Computed properties of CdSn3O4 (P4mm)

This crystal was built from MgSn3O4 (P4mm; itself made from SnO by substitution) by replacing Mg by Cd.

The geometry is from rev-vdW-DF2 (VASP, 520 eV cutoff) under symmetry constraints. Single-point runs followed with the hybrid HSE06@PBE (GPAW) and LAK (VASP).

Computing times, on virtual CPUs of a shared server
Method | k-points | One run
rev-vdW-DF2 (VASP) | 7×7×3 | not given
LAK (VASP) | 7×7×3 | not given
HSE06@PBE (GPAW) | 4×4×2 | 2.7 min on 4 CPUs
One run is the wall time to compute the 8-atom cell from scratch, at fixed geometry with those k-points, plus any analysis of its bands, orbitals and charges, which differs between methods.

A machine-learned potential finds that this structure, once disturbed, distorts and gains at least 54 meV per atom. In rev-vdW-DF2, the valence edge lies off the points of symmetry and was only roughly located, which at times puts the hole mass 10% or more off.

The crystal is tetragonal (P4mm). Its primitive cell in extended XYZ format, in Å:
8
Lattice="3.9197 0 0 0 3.9197 0 0 0 9.3886" pbc="T T T"
O 1.96 0 0.004
O 0 1.96 0.004
O 1.96 0 4.721
O 0 1.96 4.721
Cd 1.96 1.96 8.381
Sn 0 0 1.032
Sn 1.96 1.96 3.506
Sn 0 0 5.796

Cd has 4 O at 2.21 Å; Sn has 4 O at 2.21 to 2.31 Å.

Property | Method and value
Band gap (eV) | rev-vdW-DF2 gives 0.44, HSE06@PBE gives 0.94, LAK gives 0.44
Formation energy (eV/atom) | rev-vdW-DF2 gives −1.262
Volume per atom (Å³) | rev-vdW-DF2 gives 18.03
Harmonic-mean electron mass (m_e) | rev-vdW-DF2 gives 0.954, LAK gives 0.913
Harmonic-mean hole mass (m_e) | rev-vdW-DF2 gives 0.98, LAK gives 0.82

In rev-vdW-DF2 the gap is indirect; the valence edge is mainly O p and Sn s.